Relaxed structures: Ir3In7

In Ir3In7, one Ir atom in 12 was replaced by Ni, Cu or Ru. All runs used one cell of 40 atoms, in which the atoms and the lattice relaxed.

Ir3In7 (Im-3m), relaxed in BEEF-vdW (VASP) (doubtful: the k-mesh, or the interpolation on it, may be too coarse):
{"group": "Im-3m", "cell": {"a": 9.613}, "sites": [["In", "12d", 0, 0.25, 0.5], ["In", "16f", 0.1585, 0.1585, 0.1585], ["Ir", "12e", 0, 0, 0.3483]]}

Ni substituting for Ir in Ir3In7 (Im-3m), 1 in 12, relaxed in r2SCAN (our DFT code) (doubtful: the k-mesh, or the interpolation on it, may be too coarse):
{"group": "P4mm", "cell": {"a": 9.466, "c": 9.363}, "sites": [["In", "2c", 0, 0.5, 0.2499], ["In", "2c", 0, 0.5, 0.7508], ["In", "4d", 0.1564, 0.1564, 0.1623], ["In", "4d", 0.1573, 0.1573, 0.8398], ["In", "4d", 0.3406, 0.3406, 0.3406], ["In", "4d", 0.3411, 0.3411, 0.6592], ["In", "4e", 0, 0.2505, 0.4971], ["In", "4f", 0.2475, 0.5, 0.0013], ["Ir", "1a", 0, 0, 0.6403], ["Ir", "1b", 0.5, 0.5, 0.1482], ["Ir", "1b", 0.5, 0.5, 0.8508], ["Ir", "4e", 0, 0.3469, 0.0003], ["Ir", "4f", 0.1521, 0.5, 0.5004], ["Ni", "1a", 0, 0, 0.3553]]}

Ni substituting for Ir in Ir3In7 (Im-3m), 1 in 12, relaxed in PBEsol (our DFT code) (doubtful: the k-mesh, or the interpolation on it, may be too coarse):
{"group": "P4mm", "cell": {"a": 9.389, "c": 9.33}, "sites": [["In", "2c", 0, 0.5, 0.2499], ["In", "2c", 0, 0.5, 0.7509], ["In", "4d", 0.1568, 0.1568, 0.1621], ["In", "4d", 0.158, 0.158, 0.8407], ["In", "4d", 0.339, 0.339, 0.3388], ["In", "4d", 0.3392, 0.3392, 0.6609], ["In", "4e", 0, 0.2488, 0.496], ["In", "4f", 0.2486, 0.5, 0.0014], ["Ir", "1a", 0, 0, 0.6432], ["Ir", "1b", 0.5, 0.5, 0.1508], ["Ir", "1b", 0.5, 0.5, 0.8483], ["Ir", "4e", 0, 0.3476, 0.0006], ["Ir", "4f", 0.1525, 0.5, 0.5003], ["Ni", "1a", 0, 0, 0.3528]]}

Ni substituting for Ir in Ir3In7 (Im-3m), 1 in 12, relaxed in BEEF-vdW (VASP) (doubtful: the k-mesh, or the interpolation on it, may be too coarse):
{"group": "P4mm", "cell": {"a": 9.64, "c": 9.483}, "sites": [["In", "2c", 0, 0.5, 0.2502], ["In", "2c", 0, 0.5, 0.7508], ["In", "4d", 0.1572, 0.1572, 0.1622], ["In", "4d", 0.1579, 0.1579, 0.8394], ["In", "4d", 0.341, 0.341, 0.3401], ["In", "4d", 0.3411, 0.3411, 0.6595], ["In", "4e", 0, 0.2509, 0.4982], ["In", "4f", 0.2477, 0.5, 0.0012], ["Ir", "1a", 0, 0, 0.6412], ["Ir", "1b", 0.5, 0.5, 0.1482], ["Ir", "1b", 0.5, 0.5, 0.8495], ["Ir", "4e", 0, 0.3466, 0.0003], ["Ir", "4f", 0.1527, 0.5, 0.5004], ["Ni", "1a", 0, 0, 0.3542]]}

Ni substituting for Ir in Ir3In7 (Im-3m), 1 in 12, relaxed in r2SCAN+rVV10 (our DFT code) (doubtful: the k-mesh, or the interpolation on it, may be too coarse):
{"group": "P4mm", "cell": {"a": 9.436, "c": 9.29}, "sites": [["In", "2c", 0, 0.5, 0.2499], ["In", "2c", 0, 0.5, 0.7506], ["In", "4d", 0.1564, 0.1564, 0.1628], ["In", "4d", 0.1573, 0.1573, 0.8398], ["In", "4d", 0.3399, 0.3399, 0.3396], ["In", "4d", 0.3406, 0.3406, 0.6602], ["In", "4e", 0, 0.2506, 0.4962], ["In", "4f", 0.2467, 0.5, 0.0013], ["Ir", "1a", 0, 0, 0.6407], ["Ir", "1b", 0.5, 0.5, 0.1487], ["Ir", "1b", 0.5, 0.5, 0.8515], ["Ir", "4e", 0, 0.3465, 0.0003], ["Ir", "4f", 0.1529, 0.5, 0.5004], ["Ni", "1a", 0, 0, 0.3554]]}

Cu substituting for Ir in Ir3In7 (Im-3m), 1 in 12, relaxed in r2SCAN (our DFT code) (doubtful: the k-mesh, or the interpolation on it, may be too coarse):
{"group": "P4mm", "cell": {"a": 9.468, "c": 9.406}, "sites": [["Cu", "1a", 0, 0, 0.3515], ["In", "2c", 0, 0.5, 0.2507], ["In", "2c", 0, 0.5, 0.7514], ["In", "4d", 0.158, 0.158, 0.8382], ["In", "4d", 0.1596, 0.1596, 0.1572], ["In", "4d", 0.3415, 0.3415, 0.3416], ["In", "4d", 0.3426, 0.3426, 0.6581], ["In", "4e", 0, 0.2535, 0.506], ["In", "4f", 0.2487, 0.5, 0.0016], ["Ir", "1a", 0, 0, 0.6368], ["Ir", "1b", 0.5, 0.5, 0.1473], ["Ir", "1b", 0.5, 0.5, 0.8498], ["Ir", "4e", 0, 0.3481, 0.9994], ["Ir", "4f", 0.1517, 0.5, 0.5006]]}

Cu substituting for Ir in Ir3In7 (Im-3m), 1 in 12, relaxed in PBEsol (our DFT code) (doubtful: the k-mesh, or the interpolation on it, may be too coarse):
{"group": "P4mm", "cell": {"a": 9.396, "c": 9.358}, "sites": [["Cu", "1a", 0, 0, 0.3512], ["In", "2c", 0, 0.5, 0.2504], ["In", "2c", 0, 0.5, 0.7512], ["In", "4d", 0.1585, 0.1585, 0.839], ["In", "4d", 0.1597, 0.1597, 0.1584], ["In", "4d", 0.3402, 0.3402, 0.3402], ["In", "4d", 0.3408, 0.3408, 0.6593], ["In", "4e", 0, 0.2519, 0.5038], ["In", "4f", 0.2493, 0.5, 0.0011], ["Ir", "1a", 0, 0, 0.6398], ["Ir", "1b", 0.5, 0.5, 0.1491], ["Ir", "1b", 0.5, 0.5, 0.8481], ["Ir", "4e", 0, 0.3485, 0.9999], ["Ir", "4f", 0.152, 0.5, 0.5004]]}

Cu substituting for Ir in Ir3In7 (Im-3m), 1 in 12, relaxed in BEEF-vdW (VASP) (doubtful: the k-mesh, or the interpolation on it, may be too coarse):
{"group": "P4mm", "cell": {"a": 9.61, "c": 9.584}, "sites": [["Cu", "1a", 0, 0, 0.3507], ["In", "2c", 0, 0.5, 0.2504], ["In", "2c", 0, 0.5, 0.7517], ["In", "4d", 0.1587, 0.1587, 0.8376], ["In", "4d", 0.1607, 0.1607, 0.157], ["In", "4d", 0.3414, 0.3414, 0.3417], ["In", "4d", 0.3421, 0.3421, 0.6582], ["In", "4e", 0, 0.2534, 0.5068], ["In", "4f", 0.2495, 0.5, 0.0016], ["Ir", "1a", 0, 0, 0.6383], ["Ir", "1b", 0.5, 0.5, 0.1488], ["Ir", "1b", 0.5, 0.5, 0.8483], ["Ir", "4e", 0, 0.3477, 0.9992], ["Ir", "4f", 0.1522, 0.5, 0.5004]]}

Cu substituting for Ir in Ir3In7 (Im-3m), 1 in 12, relaxed in r2SCAN+rVV10 (our DFT code) (doubtful: the k-mesh, or the interpolation on it, may be too coarse):
{"group": "P4mm", "cell": {"a": 9.429, "c": 9.356}, "sites": [["Cu", "1a", 0, 0, 0.3514], ["In", "2c", 0, 0.5, 0.2506], ["In", "2c", 0, 0.5, 0.7514], ["In", "4d", 0.1582, 0.1582, 0.838], ["In", "4d", 0.1596, 0.1596, 0.158], ["In", "4d", 0.3414, 0.3414, 0.3413], ["In", "4d", 0.3423, 0.3423, 0.6586], ["In", "4e", 0, 0.2532, 0.5049], ["In", "4f", 0.2483, 0.5, 0.0016], ["Ir", "1a", 0, 0, 0.6371], ["Ir", "1b", 0.5, 0.5, 0.147], ["Ir", "1b", 0.5, 0.5, 0.8502], ["Ir", "4e", 0, 0.3477, 0.9997], ["Ir", "4f", 0.1519, 0.5, 0.5006]]}

Cu substituting for Ir in Ir3In7 (Im-3m), 1 in 12, relaxed in HSE06 (our DFT code):
{"group": "P4mm", "cell": {"a": 9.451, "c": 9.399}, "sites": [["Cu", "1a", 0, 0, 0.3519], ["In", "2c", 0, 0.5, 0.25], ["In", "2c", 0, 0.5, 0.7518], ["In", "4d", 0.1583, 0.1583, 0.8373], ["In", "4d", 0.1614, 0.1614, 0.155], ["In", "4d", 0.3415, 0.3415, 0.3412], ["In", "4d", 0.3431, 0.3431, 0.6586], ["In", "4e", 0, 0.2541, 0.5103], ["In", "4f", 0.2488, 0.5, 0.0009], ["Ir", "1a", 0, 0, 0.6376], ["Ir", "1b", 0.5, 0.5, 0.1486], ["Ir", "1b", 0.5, 0.5, 0.8494], ["Ir", "4e", 0, 0.347, 0.9984], ["Ir", "4f", 0.1522, 0.5, 0.5005]]}

Ru substituting for Ir in Ir3In7 (Im-3m), 1 in 12, relaxed in r2SCAN (our DFT code) (doubtful: the k-mesh, or the interpolation on it, may be too coarse):
{"group": "P4mm", "cell": {"a": 9.574, "c": 9.207}, "sites": [["In", "2c", 0, 0.5, 0.2491], ["In", "2c", 0, 0.5, 0.7499], ["In", "4d", 0.1581, 0.1581, 0.1628], ["In", "4d", 0.1591, 0.1591, 0.8378], ["In", "4d", 0.342, 0.342, 0.3398], ["In", "4d", 0.3421, 0.3421, 0.6621], ["In", "4e", 0, 0.2552, 0.4968], ["In", "4f", 0.2455, 0.5, 0], ["Ir", "1a", 0, 0, 0.6446], ["Ir", "1b", 0.5, 0.5, 0.1481], ["Ir", "1b", 0.5, 0.5, 0.856], ["Ir", "4e", 0, 0.3448, 0.9997], ["Ir", "4f", 0.1539, 0.5, 0.4998], ["Ru", "1a", 0, 0, 0.3585]]}

Ru substituting for Ir in Ir3In7 (Im-3m), 1 in 12, relaxed in PBEsol (our DFT code) (doubtful: the k-mesh, or the interpolation on it, may be too coarse):
{"group": "P4mm", "cell": {"a": 9.514, "c": 9.161}, "sites": [["In", "2c", 0, 0.5, 0.2493], ["In", "2c", 0, 0.5, 0.7499], ["In", "4d", 0.1584, 0.1584, 0.163], ["In", "4d", 0.1593, 0.1593, 0.8376], ["In", "4d", 0.3413, 0.3413, 0.3391], ["In", "4d", 0.3415, 0.3415, 0.6625], ["In", "4e", 0, 0.2548, 0.497], ["In", "4f", 0.2455, 0.5, 0], ["Ir", "1a", 0, 0, 0.6448], ["Ir", "1b", 0.5, 0.5, 0.1483], ["Ir", "1b", 0.5, 0.5, 0.8555], ["Ir", "4e", 0, 0.3449, 0.9997], ["Ir", "4f", 0.1541, 0.5, 0.4999], ["Ru", "1a", 0, 0, 0.3576]]}

Ru substituting for Ir in Ir3In7 (Im-3m), 1 in 12, relaxed in BEEF-vdW (VASP) (doubtful: the k-mesh, or the interpolation on it, may be too coarse):
{"group": "P4mm", "cell": {"a": 9.742, "c": 9.331}, "sites": [["In", "2c", 0, 0.5, 0.2491], ["In", "2c", 0, 0.5, 0.7497], ["In", "4d", 0.1582, 0.1582, 0.1637], ["In", "4d", 0.1593, 0.1593, 0.8379], ["In", "4d", 0.3417, 0.3417, 0.3388], ["In", "4d", 0.3417, 0.3417, 0.6623], ["In", "4e", 0, 0.2545, 0.4968], ["In", "4f", 0.2457, 0.5, 0.9998], ["Ir", "1a", 0, 0, 0.6469], ["Ir", "1b", 0.5, 0.5, 0.1485], ["Ir", "1b", 0.5, 0.5, 0.8545], ["Ir", "4e", 0, 0.3445, 0.9997], ["Ir", "4f", 0.1544, 0.5, 0.4998], ["Ru", "1a", 0, 0, 0.3578]]}

Ru substituting for Ir in Ir3In7 (Im-3m), 1 in 12, relaxed in r2SCAN+rVV10 (our DFT code) (doubtful: the k-mesh, or the interpolation on it, may be too coarse):
{"group": "P4mm", "cell": {"a": 9.531, "c": 9.168}, "sites": [["In", "2c", 0, 0.5, 0.2492], ["In", "2c", 0, 0.5, 0.75], ["In", "4d", 0.1583, 0.1583, 0.1626], ["In", "4d", 0.1593, 0.1593, 0.8375], ["In", "4d", 0.3417, 0.3417, 0.3399], ["In", "4d", 0.342, 0.342, 0.6622], ["In", "4e", 0, 0.2549, 0.4968], ["In", "4f", 0.2456, 0.5, 0.0001], ["Ir", "1a", 0, 0, 0.6447], ["Ir", "1b", 0.5, 0.5, 0.1489], ["Ir", "1b", 0.5, 0.5, 0.8557], ["Ir", "4e", 0, 0.3448, 0.9997], ["Ir", "4f", 0.1538, 0.5, 0.4998], ["Ru", "1a", 0, 0, 0.3577]]}
